Relaxed structures: Rb2K2CdBi2

Biaxial strain was applied to Rb2K2CdBi2 in the (10-10) plane. Positive strain is tensile. Indices refer to the conventional cell of the ordered crystal (R-3m). The atoms and the rest of the lattice relaxed, so that the only stress is the imposed one.

Rb2K2CdBi2 (R-3m), relaxed in PBEsol (VASP):
{"group": "R-3m", "cell": {"a": 6.233, "c": 29.837}, "sites": [["Bi", "6c", 0, 0, 0.0915], ["Cd", "3a", 0, 0, 0], ["K", "6c", 0, 0, 0.2095], ["Rb", "6c", 0, 0, 0.3854]]}

Rb2K2CdBi2 (R-3m), -1% biaxial strain in the (10-10) plane, relaxed in r2SCAN (VASP):
{"group": "C2/m", "cell": {"a": 10.986, "b": 6.245, "c": 10.591, "beta": 110.27}, "sites": [["Bi", "4i", 0.0924, 0, 0.2752], ["Cd", "2a", 0, 0, 0], ["K", "4i", 0.2086, 0, 0.6287], ["Rb", "4i", 0.1153, 0.5, 0.8449]]}

Rb2K2CdBi2 (R-3m), -1% biaxial strain in the (10-10) plane, relaxed in PBEsol (VASP):
{"group": "C2/m", "cell": {"a": 10.86, "b": 6.171, "c": 10.498, "beta": 110.29}, "sites": [["Bi", "4i", 0.0929, 0, 0.2765], ["Cd", "2a", 0, 0, 0], ["K", "4i", 0.2089, 0, 0.6302], ["Rb", "4i", 0.1148, 0.5, 0.8436]]}

Rb2K2CdBi2 (R-3m), +1% biaxial strain in the (10-10) plane, relaxed in r2SCAN (VASP):
{"group": "C2/m", "cell": {"a": 10.867, "b": 6.371, "c": 10.759, "beta": 109.6}, "sites": [["Bi", "4i", 0.09, 0, 0.2714], ["Cd", "2a", 0, 0, 0], ["K", "4i", 0.2093, 0, 0.6257], ["Rb", "4i", 0.1146, 0.5, 0.8454]]}

Rb2K2CdBi2 (R-3m), +1% biaxial strain in the (10-10) plane, relaxed in PBEsol (VASP):
{"group": "C2/m", "cell": {"a": 10.738, "b": 6.296, "c": 10.656, "beta": 109.49}, "sites": [["Bi", "4i", 0.0905, 0, 0.2726], ["Cd", "2a", 0, 0, 0], ["K", "4i", 0.2098, 0, 0.6272], ["Rb", "4i", 0.1142, 0.5, 0.8443]]}

Rb2K2CdBi2 (R-3m), +2% biaxial strain in the (10-10) plane, relaxed in r2SCAN (VASP):
{"group": "C2/m", "cell": {"a": 10.811, "b": 6.434, "c": 10.841, "beta": 109.23}, "sites": [["Bi", "4i", 0.089, 0, 0.2696], ["Cd", "2a", 0, 0, 0], ["K", "4i", 0.2096, 0, 0.6246], ["Rb", "4i", 0.114, 0.5, 0.8457]]}

Rb2K2CdBi2 (R-3m), +2% biaxial strain in the (10-10) plane, relaxed in PBEsol (VASP):
{"group": "C2/m", "cell": {"a": 10.681, "b": 6.358, "c": 10.735, "beta": 109.1}, "sites": [["Bi", "4i", 0.0894, 0, 0.2708], ["Cd", "2a", 0, 0, 0], ["K", "4i", 0.2102, 0, 0.6261], ["Rb", "4i", 0.1136, 0.5, 0.8445]]}

Rb2K2CdBi2 (R-3m), +2% biaxial strain in the (10-10) plane, other dimensions held, relaxed in r2SCAN (VASP):
{"group": "C2/m", "cell": {"a": 10.925, "b": 6.434, "c": 10.865, "beta": 109.58}, "sites": [["Bi", "4i", 0.0891, 0, 0.2697], ["Cd", "2a", 0, 0, 0], ["K", "4i", 0.2091, 0, 0.6249], ["Rb", "4i", 0.1143, 0.5, 0.8444]]}

Rb2K2CdBi2 (R-3m), +2% biaxial strain in the (10-10) plane, other dimensions held, relaxed in PBEsol (VASP):
{"group": "C2/m", "cell": {"a": 10.797, "b": 6.358, "c": 10.764, "beta": 109.53}, "sites": [["Bi", "4i", 0.0897, 0, 0.2709], ["Cd", "2a", 0, 0, 0], ["K", "4i", 0.2096, 0, 0.6266], ["Rb", "4i", 0.1138, 0.5, 0.8431]]}
